Tetragonal CaMgIn from first principles

This crystal was built from CaMgSn (P4/nmm) by replacing Sn by In.

Method
r2SCAN: meta-GGA DFT (VASP), gave the structure
PBEsol: plane-wave DFT (VASP), relaxed for itself
PET-OMAD-S: machine-learned potential, relaxed for itself
LDA: plane-wave DFT (GPAW), relaxed for itself

Computing times, on virtual CPUs of a shared Intel Xeon server
Method | k-points | One run
r2SCAN (VASP) | 8×8×5 | not given
PBEsol (VASP) | 8×8×5 | not given
LDA (GPAW) | 8×8×5 | 2.5 min on 2 CPUs
SCAN (VASP) | 8×8×5 | not given
HSE06 (VASP) | 5×5×3 | not given
PET-OMAD-S | n/a | under 1 s on 1 CPU
One run is the wall time to compute the 6-atom cell from scratch, at fixed geometry with those k-points, plus any analysis of its bands, orbitals and charges, which differs between methods.

The density of states is a broadened average over interpolated bands, and can be 20% or more from the value at the Fermi level itself.

Structure
The crystal is tetragonal (P4/nmm). Its primitive cell in JSON:
{"lattice_angstrom": [[4.4877, 0.0, 0.0], [0.0, 4.4877, 0.0], [0.0, 0.0, 8.2981]], "species": ["Mg", "Mg", "Ca", "Ca", "In", "In"], "fractional": [[0.0, 0.0, 0.0], [0.5, 0.5, 0.0], [0.5, 0.0, 0.3476], [0.0, 0.5, 0.6524], [0.5, 0.0, 0.7559], [0.0, 0.5, 0.2441]]}

Properties
Property | r2SCAN | PBEsol | PET-OMAD-S | LDA
Formation energy (eV/atom) | −0.416 | −0.354 | −0.354 | −0.395
Volume per atom (Å³) | 27.85 | 27.15 | 27.14 | 25.93
Bulk modulus (GPa) | n/a | n/a | 35 | n/a
Density of states at E_F (states/eV per atom) | 0.41 | 0.45 | n/a | 0.47
Highest phonon at Γ (cm⁻¹) | n/a | 238 | 230 | n/a

It has no band gap in r2SCAN, and the states at the Fermi level are mainly In p and Ca d.

Stability
At 0 K, PET-OMAD-S finds no imaginary vibration in a supercell of 24 atoms.